Relaxed structures: Y5In3

In Y5In3, one Y atom in 20 (6-fold site) was replaced by Zr or Hf. All runs used one cell of 32 atoms, in which the atoms and the lattice relaxed.

Y5In3 (C2/c), relaxed in r2SCAN (our DFT code):
{"group": "C2/c", "cell": {"a": 13.656, "b": 12.236, "c": 6.069, "beta": 116.35}, "sites": [["In", "4e", 0, 0, 0.75], ["In", "8f", 0.1609, 0.3391, 0.161], ["Y", "4e", 0, 0.4999, 0.25], ["Y", "8f", 0.0828, 0.2176, 0.5826], ["Y", "8f", 0.2175, 0.0827, 0.2172]]}

Y5In3 (C2/c), relaxed in PBEsol (our DFT code):
{"group": "C2/c", "cell": {"a": 13.487, "b": 12.105, "c": 5.946, "beta": 116.16}, "sites": [["In", "4e", 0, 0, 0.75], ["In", "8f", 0.1615, 0.3385, 0.1613], ["Y", "4e", 0, 0.4999, 0.75], ["Y", "8f", 0.0826, 0.2188, 0.5825], ["Y", "8f", 0.2187, 0.0826, 0.2189]]}

Y5In3 (C2/c), relaxed in BEEF-vdW (VASP):
{"group": "C2/c", "cell": {"a": 13.697, "b": 12.279, "c": 6.069, "beta": 116.29}, "sites": [["In", "4e", 0, 0, 0.75], ["In", "8f", 0.1621, 0.3379, 0.1619], ["Y", "4e", 0, 0.4998, 0.75], ["Y", "8f", 0.0818, 0.219, 0.5817], ["Y", "8f", 0.219, 0.0818, 0.2191]]}

Y5In3 (C2/c), relaxed in r2SCAN+D3(BJ)-ATM (our DFT code):
{"group": "C2/c", "cell": {"a": 13.6, "b": 12.192, "c": 6.032, "beta": 116.3}, "sites": [["In", "4e", 0, 0, 0.25], ["In", "8f", 0.161, 0.339, 0.1611], ["Y", "4e", 0, 0.5, 0.25], ["Y", "8f", 0.0828, 0.2179, 0.5827], ["Y", "8f", 0.2179, 0.0828, 0.2176]]}

Y5In3 (C2/c), relaxed in HSE06 (our DFT code):
{"group": "C2/c", "cell": {"a": 13.666, "b": 12.244, "c": 6.085, "beta": 116.36}, "sites": [["In", "4e", 0, 0, 0.75], ["In", "8f", 0.1607, 0.3392, 0.1609], ["Y", "4e", 0, 0.5, 0.75], ["Y", "8f", 0.0825, 0.2172, 0.582], ["Y", "8f", 0.2171, 0.0824, 0.2165]]}

Zr substituting for Y (6-fold site) in Y5In3 (C2/c), 1 in 20, relaxed in r2SCAN (our DFT code):
32
Lattice="-6.1137 6.1151 3.006 6.1137 6.1151 3.006 0 -0.0081 -12.0077" pbc="T T T"
Y 1.011 2.672 -8.999
Y 3.439 5.099 -8.989
In -1.954 4.155 -8.939
In 0.001 -0.002 -7.51
In -6.11 6.108 -7.501
Zr -0.047 6.108 -7.501
In 1.954 4.155 -6.092
In -1.954 8.061 -6.062
Y -1.006 2.672 -6.016
Y -3.432 5.102 -6.01
Y 3.439 7.117 -6.012
Y 1.011 9.544 -6.003
Y 0.011 6.087 -4.597
Y 1.017 2.654 -2.992
In -1.963 4.147 -2.995
Y 3.457 5.092 -2.999
Y -3.46 7.132 -3
In 1.965 8.074 -3.014
Y -1.022 9.568 -3.006
Y 0.01 6.112 -1.497
In 6.112 6.112 -1.497
Y -1.022 2.656 0.012
In 1.965 4.151 0.02
Y -3.46 5.092 0.006
Y 3.457 7.132 0.005
In -1.963 8.077 0.002
Y 1.017 9.57 -0.002
Y 0.011 6.137 1.603
Y -3.432 7.122 3.017
Y -1.006 9.552 3.023
In 1.954 8.069 3.098
In 0.001 12.226 4.516

Zr substituting for Y (6-fold site) in Y5In3 (C2/c), 1 in 20, relaxed in PBEsol (our DFT code):
32
Lattice="-6.0476 6.0481 2.9444 6.0476 6.0481 2.9444 0 -0.0042 -11.7692" pbc="T T T"
Y 0.998 2.663 -8.82
In -1.94 4.104 -8.761
Y 3.383 5.049 -8.816
In 0 0.004 -7.359
In -6.046 6.044 -7.354
Zr -0.026 6.044 -7.354
In 1.937 4.108 -5.96
Y -0.991 2.664 -5.893
Y -3.381 5.053 -5.891
Y 3.383 7.04 -5.892
In -1.94 7.985 -5.947
Y 0.998 9.426 -5.887
Y 0.006 6.041 -4.506
In 0 -0.002 -4.413
In 1.951 7.997 -2.952
Y 1.004 2.643 -2.932
In -1.948 4.099 -2.943
Y 3.403 5.039 -2.941
Y -3.404 7.057 -2.94
Y -1.011 9.45 -2.948
Y 0.008 6.046 -1.469
Y -1.011 2.643 0.01
In 1.951 4.096 0.014
Y -3.404 5.036 0.002
Y 3.403 7.054 0.003
In -1.948 7.994 0.004
Y 1.004 9.45 -0.006
Y 0.006 6.052 1.568
Y -3.381 7.04 2.953
In 1.937 7.985 3.021
Y -0.991 9.429 2.955
In 0 12.089 4.421

Zr substituting for Y (6-fold site) in Y5In3 (C2/c), 1 in 20, relaxed in BEEF-vdW (VASP):
32
Lattice="-6.135 6.1373 3.0078 6.135 6.1373 3.0078 0 -0.0111 -12.0087" pbc="T T T"
Y 1.002 2.698 -8.999
Y 3.431 5.127 -8.989
In -1.977 4.149 -8.94
In 0 0 -7.509
In -6.131 6.128 -7.5
Zr -0.035 6.128 -7.5
In 1.971 4.159 -6.078
In -1.977 8.106 -6.06
Y -0.995 2.703 -6.013
Y -3.426 5.133 -6.006
Y 3.431 7.129 -6.01
Y 1.002 9.557 -6.001
Y 0.007 6.123 -4.59
Y 1.01 2.681 -2.994
In -1.983 4.15 -2.998
Y 3.45 5.119 -2.997
Y -3.452 7.148 -2.998
In 1.988 8.12 -3.009
Y -1.017 9.584 -3
Y 0.01 6.133 -1.495
In 6.134 6.133 -1.495
Y -1.017 2.683 0.009
In 1.988 4.147 0.018
Y -3.452 5.118 0.007
Y 3.45 7.147 0.006
In -1.983 8.116 0.007
Y 1.01 9.585 0.003
Y 0.007 6.143 1.599
Y -3.426 7.134 3.015
Y -0.995 9.564 3.022
In 1.971 8.108 3.087
In 0 12.267 4.518

Zr substituting for Y (6-fold site) in Y5In3 (C2/c), 1 in 20, relaxed in r2SCAN+D3(BJ)-ATM (our DFT code):
32
Lattice="-6.0913 6.0927 2.9884 6.0913 6.0927 2.9884 0 -0.0081 -11.9372" pbc="T T T"
Y 1.008 2.666 -8.946
In -1.948 4.138 -8.889
Y 3.422 5.079 -8.937
In 0.001 -0.001 -7.465
In -6.088 6.086 -7.457
Zr -0.044 6.086 -7.457
In 1.948 4.139 -6.052
Y -1.003 2.667 -5.98
Y -3.416 5.083 -5.974
Y 3.422 7.093 -5.976
In -1.948 8.033 -6.024
Y 1.008 9.505 -5.967
Y 0.011 6.067 -4.566
Y 1.014 2.649 -2.974
In -1.958 4.131 -2.978
Y 3.44 5.073 -2.982
Y -3.443 7.108 -2.982
In 1.959 8.046 -2.995
Y -1.019 9.529 -2.988
Y 0.009 6.09 -1.488
In 6.09 6.09 -1.488
Y -1.019 2.65 0.012
In 1.959 4.133 0.019
Y -3.443 5.072 0.006
Y 3.44 7.106 0.006
In -1.958 8.048 0.002
Y 1.014 9.53 -0.002
Y 0.011 6.112 1.59
Y -3.416 7.096 2.998
Y -1.003 9.512 3.004
In 1.948 8.04 3.076
In 0.001 12.181 4.489

Zr substituting for Y (6-fold site) in Y5In3 (C2/c), 1 in 20, relaxed in HSE06 (our DFT code):
32
Lattice="-6.1164 6.1207 3.0215 6.1164 6.1207 3.0215 0 -0.0205 -12.0441" pbc="T T T"
Y 1.009 2.657 -9.027
In -1.951 4.151 -8.97
Y 3.449 5.095 -9.003
In 0.003 -0.011 -7.534
In -6.11 6.103 -7.517
Zr -0.105 6.103 -7.517
In 1.956 4.149 -6.127
In -1.951 8.054 -6.064
Y -1.003 2.663 -6.038
Y -3.432 5.104 -6.02
Y 3.449 7.111 -6.031
Y 1.009 9.549 -6.007
Y 0.025 6.048 -4.618
Y 1.01 2.649 -2.998
In -1.964 4.145 -2.988
Y 3.464 5.099 -3.001
Y -3.473 7.129 -3.003
In 1.964 8.071 -3.021
Y -1.017 9.578 -3.011
Y 0.019 6.113 -1.495
In 6.114 6.113 -1.495
Y -1.017 2.648 0.02
In 1.964 4.155 0.031
Y -3.473 5.097 0.012
Y 3.464 7.127 0.011
In -1.964 8.081 -0.002
Y 1.01 9.577 0.008
In -6.114 6.116 1.522
Y 0.025 6.178 1.627
Y -3.432 7.122 3.03
Y -1.003 9.563 3.048
In 1.956 8.077 3.137

Hf substituting for Y (6-fold site) in Y5In3 (C2/c), 1 in 20, relaxed in r2SCAN (our DFT code):
32
Lattice="-6.1012 6.1015 3.0117 6.1012 6.1015 3.0117 0 -0.0029 -12.041" pbc="T T T"
Y 1.013 2.674 -9.027
In -1.938 4.156 -8.965
Y 3.43 5.091 -9.016
In 0.002 0.006 -7.532
In -6.093 6.099 -7.524
Hf -0.053 6.099 -7.524
In 1.938 4.166 -6.114
In -1.938 8.042 -6.083
Y -0.998 2.681 -6.033
Y -3.414 5.103 -6.026
Y 3.43 7.107 -6.032
Y 1.013 9.524 -6.022
Y 0.007 6.081 -4.589
Y 1.011 2.651 -2.993
In -1.963 4.141 -2.998
Y 3.448 5.085 -3.012
Y -3.458 7.129 -3.004
In 1.964 8.066 -3.023
Y -1.025 9.557 -3.02
Y 0.018 6.1 -1.504
In 6.095 6.1 -1.504
Y -1.025 2.644 0.013
In 1.964 4.135 0.016
Y -3.458 5.072 -0.003
Y 3.448 7.116 0.004
In -1.963 8.06 -0.009
Y 1.011 9.55 -0.014
Y 0.007 6.12 1.582
Y -3.414 7.098 3.019
Y -0.998 9.52 3.026
In 1.938 8.035 3.107
In 0.002 12.195 4.524

Hf substituting for Y (6-fold site) in Y5In3 (C2/c), 1 in 20, relaxed in PBEsol (our DFT code):
32
Lattice="-6.0386 6.0381 2.9485 6.0386 6.0381 2.9485 0 -0.0017 -11.7907" pbc="T T T"
Y 0.999 2.664 -8.837
In -1.929 4.103 -8.779
Y 3.377 5.042 -8.831
In 0.001 0.008 -7.373
In -6.033 6.037 -7.368
Hf -0.032 6.037 -7.368
In 1.927 4.114 -5.972
In -1.929 7.97 -5.958
Y -0.985 2.669 -5.905
Y -3.368 5.053 -5.903
Y 3.377 7.032 -5.905
Y 0.999 9.41 -5.899
Y 0.004 6.035 -4.498
In 1.951 7.99 -2.956
Y -1.013 9.44 -2.956
Y 1 2.639 -2.934
In -1.949 4.094 -2.944
Y 3.397 5.033 -2.949
Y -3.403 7.053 -2.944
Y 0.012 6.037 -1.473
In 6.035 6.037 -1.473
Y -1.013 2.635 0.01
In 1.951 4.085 0.01
Y -3.403 5.022 -0.002
Y 3.397 7.042 0.004
In -1.949 7.981 -0.002
Y 1 9.436 -0.012
Y 0.004 6.04 1.552
Y -3.368 7.022 2.957
In 1.927 7.961 3.026
Y -0.985 9.406 2.959
In 0.001 12.067 4.427

Hf substituting for Y (6-fold site) in Y5In3 (C2/c), 1 in 20, relaxed in BEEF-vdW (VASP):
32
Lattice="-6.1247 6.1253 3.0107 6.1247 6.1253 3.0107 0 -0.0052 -12.0323" pbc="T T T"
Y 1.005 2.701 -9.017
In -1.965 4.15 -8.961
Y 3.424 5.122 -9.009
In 0.001 0.006 -7.525
In -6.116 6.121 -7.518
Hf -0.043 6.121 -7.518
In 1.961 4.165 -6.093
In -1.965 8.091 -6.074
Y -0.989 2.71 -6.026
Y -3.41 5.134 -6.02
Y 3.424 7.12 -6.026
Y 1.005 9.54 -6.018
Y 0.007 6.116 -4.585
Y 1.004 2.679 -2.995
In -1.984 4.145 -3.002
Y 3.443 5.113 -3.009
Y -3.451 7.144 -3.001
In 1.987 8.112 -3.016
Y -1.019 9.573 -3.014
Y 0.013 6.123 -1.501
In 6.119 6.123 -1.501
Y -1.019 2.673 0.012
In 1.987 4.135 0.013
Y -3.451 5.103 -0.001
Y 3.443 7.133 0.006
In -1.984 8.102 -0.001
Y 1.004 9.568 -0.008
Y 0.007 6.13 1.582
Y -3.41 7.113 3.017
Y -0.989 9.537 3.023
In 1.961 8.081 3.091
In 0.001 12.24 4.522

Hf substituting for Y (6-fold site) in Y5In3 (C2/c), 1 in 20, relaxed in r2SCAN+D3(BJ)-ATM (our DFT code):
32
Lattice="-6.0786 6.0782 2.9926 6.0786 6.0782 2.9926 0 -0.0009 -11.9684" pbc="T T T"
Y 1.011 2.668 -8.972
Y 3.413 5.072 -8.964
In -1.932 4.14 -8.914
In 0.002 0.007 -7.486
In -6.07 6.077 -7.48
Hf -0.051 6.077 -7.48
In 1.932 4.15 -6.073
Y -0.996 2.676 -5.996
Y -3.398 5.084 -5.99
Y 3.413 7.082 -5.996
In -1.932 8.015 -6.045
Y 1.011 9.486 -5.987
Y 0.006 6.059 -4.559
Y 1.008 2.646 -2.976
In -1.957 4.125 -2.981
Y 3.431 5.066 -2.996
Y -3.44 7.103 -2.986
In 1.959 8.038 -3.006
Y -1.022 9.517 -3.005
Y 0.018 6.078 -1.496
In 6.073 6.078 -1.496
Y -1.022 2.639 0.013
In 1.959 4.118 0.015
Y -3.44 5.052 -0.005
Y 3.431 7.09 0.004
In -1.957 8.031 -0.01
Y 1.008 9.51 -0.015
Y 0.006 6.096 1.568
Y -3.398 7.072 2.999
Y -0.996 9.48 3.005
In 1.932 8.006 3.082
In 0.002 12.148 4.495

Hf substituting for Y (6-fold site) in Y5In3 (C2/c), 1 in 20, relaxed in HSE06 (our DFT code):
32
Lattice="-6.1015 6.1052 3.0346 6.1015 6.1052 3.0346 0 -0.0188 -12.1001" pbc="T T T"
Y 1.013 2.652 -9.076
In -1.934 4.147 -9.017
Y 3.441 5.082 -9.047
In 0.003 -0.004 -7.569
In -6.09 6.089 -7.553
Hf -0.106 6.089 -7.553
In 1.936 4.161 -6.156
Y -0.995 2.67 -6.066
Y 3.441 7.096 -6.059
In -1.934 8.03 -6.089
Y -3.413 5.099 -6.041
Y 1.013 9.525 -6.03
Y 0.02 6.046 -4.602
Y 1.006 2.641 -3.006
In -1.963 4.137 -2.995
Y 3.454 5.088 -3.016
Y -3.469 7.122 -3.01
In 1.962 8.058 -3.032
Y -1.019 9.56 -3.022
Y 0.018 6.098 -1.503
In 6.094 6.098 -1.503
Y -1.019 2.636 0.016
In 1.962 4.138 0.026
Y -3.469 5.074 0.004
Y 3.454 7.109 0.01
In -1.963 8.06 -0.011
Y 1.006 9.555 0
Y 0.02 6.151 1.596
Y -3.413 7.097 3.035
Y -0.995 9.526 3.06
In 1.936 8.036 3.15
In 0.003 12.201 4.563
